Relaxed structures: LaIr2Si2

Films of LaIr2Si2 with (100) faces were cut to different thicknesses. Each has the bulk's composition, and bare surfaces. The in-plane lattice was held at the bulk's, and all atoms relaxed.

LaIr2Si2 (I4/mmm), relaxed in PBE (Quantum ESPRESSO):
{"group": "I4/mmm", "cell": {"a": 4.137, "c": 10.384}, "sites": [["Ir", "4d", 0, 0.5, 0.25], ["La", "2a", 0, 0, 0], ["Si", "4e", 0, 0, 0.3722]]}

The (100) surface of LaIr2Si2 (I4/mmm), 4.1 Å film, relaxed in PBE (Quantum ESPRESSO):
10
Lattice="10.3845 0 0 0 4.137 0 0 0 15.0709" pbc="T T F"
Si 1.336 2.069 6.391
Si 9.049 2.069 6.391
Ir 2.38 0 6.653
Ir 8.004 0 6.653
La 5.192 2.069 6.708
La 0 0 8.363
Ir 2.812 2.069 8.418
Ir 7.573 2.069 8.418
Si 3.856 0 8.68
Si 6.528 0 8.68

The (100) surface of LaIr2Si2 (I4/mmm), 6.2 Å film, relaxed in PBE (Quantum ESPRESSO):
15
Lattice="10.3845 0 0 0 4.137 0 0 0 17.1418" pbc="T T F"
Si 1.573 2.069 6.372
La 5.192 2.069 6.351
Si 8.812 2.069 6.372
Ir 2.622 0 6.63
Ir 7.762 0 6.63
La 0 0 8.571
Si 3.949 0 8.571
Si 6.435 0 8.571
Ir 2.759 2.069 8.571
Ir 7.626 2.069 8.571
Ir 2.622 0 10.511
Ir 7.762 0 10.511
Si 1.573 2.069 10.77
La 5.192 2.069 10.791
Si 8.812 2.069 10.77

The (100) surface of LaIr2Si2 (I4/mmm), 8.3 Å film, relaxed in PBE (Quantum ESPRESSO):
20
Lattice="10.3845 0 0 0 4.137 0 0 0 19.2127" pbc="T T F"
La 5.192 2.069 6.185
Si 1.943 2.069 6.279
Si 8.442 2.069 6.279
Ir 2.907 0 6.665
Ir 7.477 0 6.665
La 0 0 8.113
Ir 2.77 2.069 8.608
Ir 7.615 2.069 8.608
Si 3.958 0 8.789
Si 6.426 0 8.789
Si 1.234 2.069 10.424
Si 9.151 2.069 10.424
Ir 2.422 0 10.604
Ir 7.962 0 10.604
La 5.192 2.069 11.1
Ir 2.285 2.069 12.547
Ir 8.1 2.069 12.547
Si 3.249 0 12.934
Si 7.135 0 12.934
La 0 0 13.028
